BiSb3Se2Te3S (Cm)

This crystal was modelled from BiSb3Se2Te4 (Cm; itself made from Sb2Te3 by substitution) by replacing 25% of the Te by S in an ordered pattern.

How was it computed?
We optimised the atoms and lattice with plane-wave PBE+D3(BJ) in VASP, keeping the symmetry. For comparison we relaxed it with the machine-learned potential PET-OMAD-S+D3(BJ).

Computing times, on virtual CPUs of a shared server
Method | k-points | One run
PBE+D3(BJ) (VASP) | 6×3×6 | not given
HSE06@PBE (GPAW) | 3×2×3 | 6.4 min on 4 CPUs
PET-OMAD-S+D3(BJ) | n/a | under 1 s on 1 CPU
One run is the wall time to compute the 10-atom cell from scratch, at fixed geometry with those k-points, plus any analysis of its bands, orbitals and charges, which differs between methods.

The formation energy's elemental references include the S8 molecule.

Where are the atoms?
Monoclinic, Cm (No. 8), with a = 19.754 Å, b = 4.160 Å, c = 7.149 Å, β = 98.1°
Se 2a (0.1687, 0, 0.390), 2a (0.3190, 0, 0.092)
Sb 2a (0.5885, 0, 0.190), 2a (0.4039, 0, 0.814), 2a (0.1042, 0, 0.706)
S 2a (0.0026, 0, 0.002)
Te 2a (0.6917, 0, 0.912), 2a (0.8168, 0, 0.605), 2a (0.5005, 0, 0.509)
Bi 2a (0.9041, 0, 0.279)

Bi has 1 S at 2.96, 2 Se at 2.88 and 3 Te at 3.09 to 3.13 Å.

What is known of its stability?
At 0 K, PET-OMAD-S+D3(BJ) finds no imaginary vibration in a supercell of 80 atoms. Its PBE+D3(BJ) energy of mixing from BiSb3Se2Te4 and BiSb3Se2S4 in the Cm structure is +12 meV/atom.

What does the calculation predict?
Method | Formation energy (eV/atom) | Volume per atom (Å³) | Bulk modulus (GPa)
PBE+D3(BJ) | −0.216 | 29.08 | n/a
PET-OMAD-S+D3(BJ) | −0.211 | 27.34 | 45